K4AgCl5 (Immm)

This crystal was built from Na4AgCl5 (Immm) by replacing Na by K.

Structure relaxed by PBE in the program VASP. Relaxed separately: the machine-learned potential PET-OMat-S.

Computing times, on virtual CPUs of a shared server
Method | k-points | One run
PBE (VASP) | 6×6×6 | 5.1 min on 2 CPUs
PET-OMat-S | n/a | under 1 s on 1 CPU
One run is the wall time to compute the 10-atom cell from scratch, at fixed geometry with those k-points, plus any analysis of its bands, orbitals and charges, which differs between methods.

A machine-learned potential finds that this structure, once disturbed, distorts and gains at least 11 meV per atom.

Method | Band gap (eV) | Formation energy (eV/atom) | Volume per atom (Å³) | Harmonic-mean electron mass (m_e)
PBE | 2.89 | −1.653 | 29.99 | 0.565
PET-OMat-S | n/a | −1.776 | 30.01 | n/a

In PBE the gap is direct; the valence edge is mainly Ag d and Cl p; the conduction edge is mainly Ag s and Cl s.

At 0 K, PET-OMat-S finds it unstable, with imaginary vibration at the zone centre (down to 66i cm⁻¹).

The crystal is orthorhombic, Immm (No. 71), with a = 4.357 Å, b = 6.294 Å, c = 21.870 Å. Its sites are K 4i (0, 0, 0.4030), 4i (0, 0, 0.1932); Cl 4j (0, 1/2, 0.2025), 4j (1/2, 0, 0.0843), 2d (0, 1/2, 0); Ag 2a (0, 0, 0). K has 6 Cl at 3.04 to 3.23 Å; Ag has 6 Cl at 2.85 to 3.15 Å.